Relaxed structures: CoSb3

The amount of Ni in CoSb3 was varied, by putting it in place of one Co atom in cells of 32 and 16 atoms. In each cell the atoms and the lattice relaxed.

Ni substituting for Co in CoSb3 (Im-3), 12.5% Ni, spin-polarized, relaxed in PBE (VASP):
{"group": "R-3", "cell": {"a": 12.926, "c": 15.812}, "sites": [["Co", "3b", 0, 0, 0.5], ["Co", "9d", 0, 0.5, 0.5], ["Co", "9e", 0, 0.5, 0], ["Ni", "3a", 0, 0, 0], ["Sb", "18f", 0.0041, 0.1684, 0.5857], ["Sb", "18f", 0.0047, 0.1715, 0.0859], ["Sb", "18f", 0.057, 0.7829, 0.6926], ["Sb", "18f", 0.0575, 0.609, 0.8592]]}

Ni substituting for Co in CoSb3 (Im-3), 12.5% Ni, spin-polarized, relaxed in r2SCAN (VASP):
{"group": "R-3", "cell": {"a": 12.84, "c": 15.704}, "sites": [["Co", "3b", 0, 0, 0.5], ["Co", "9d", 0, 0.5, 0.5], ["Co", "9e", 0, 0.5, 0], ["Ni", "3a", 0, 0, 0], ["Sb", "18f", 0.0048, 0.169, 0.5858], ["Sb", "18f", 0.0053, 0.1718, 0.0859], ["Sb", "18f", 0.0573, 0.6086, 0.8587], ["Sb", "18f", 0.0574, 0.7833, 0.6922]]}

Ni substituting for Co in CoSb3 (Im-3), 12.5% Ni, spin-polarized, relaxed in LDA (CP2K):
{"group": "R-3", "cell": {"a": 12.706, "c": 15.541}, "sites": [["Co", "3b", 0, 0, 0.5], ["Co", "9d", 0, 0.5, 0.5], ["Co", "9e", 0, 0.5, 0], ["Ni", "3a", 0, 0, 0], ["Sb", "18f", 0.0044, 0.1685, 0.586], ["Sb", "18f", 0.0049, 0.1711, 0.086], ["Sb", "18f", 0.0572, 0.7833, 0.6925], ["Sb", "18f", 0.0578, 0.7824, 0.1923]]}

Ni substituting for Co in CoSb3 (Im-3), 25% Ni, spin-polarized, relaxed in PBE (VASP):
{"group": "R-3", "cell": {"a": 12.944, "c": 7.912}, "sites": [["Co", "9d", 0, 0.5, 0.5], ["Ni", "3b", 0, 0, 0.5], ["Sb", "18f", 0.0049, 0.1718, 0.3283], ["Sb", "18f", 0.0575, 0.7827, 0.1152]]}

Ni substituting for Co in CoSb3 (Im-3), 25% Ni, spin-polarized, relaxed in r2SCAN (VASP):
{"group": "R-3", "cell": {"a": 12.86, "c": 7.863}, "sites": [["Co", "9d", 0, 0.5, 0.5], ["Ni", "3b", 0, 0, 0.5], ["Sb", "18f", 0.0054, 0.1721, 0.3281], ["Sb", "18f", 0.0578, 0.7829, 0.1159]]}

Ni substituting for Co in CoSb3 (Im-3), 25% Ni, spin-polarized, relaxed in LDA (CP2K):
{"group": "R-3", "cell": {"a": 12.717, "c": 7.774}, "sites": [["Co", "9d", 0, 0.5, 0.5], ["Ni", "3b", 0, 0, 0.5], ["Sb", "18f", 0.005, 0.1714, 0.3281], ["Sb", "18f", 0.0576, 0.7831, 0.1156]]}
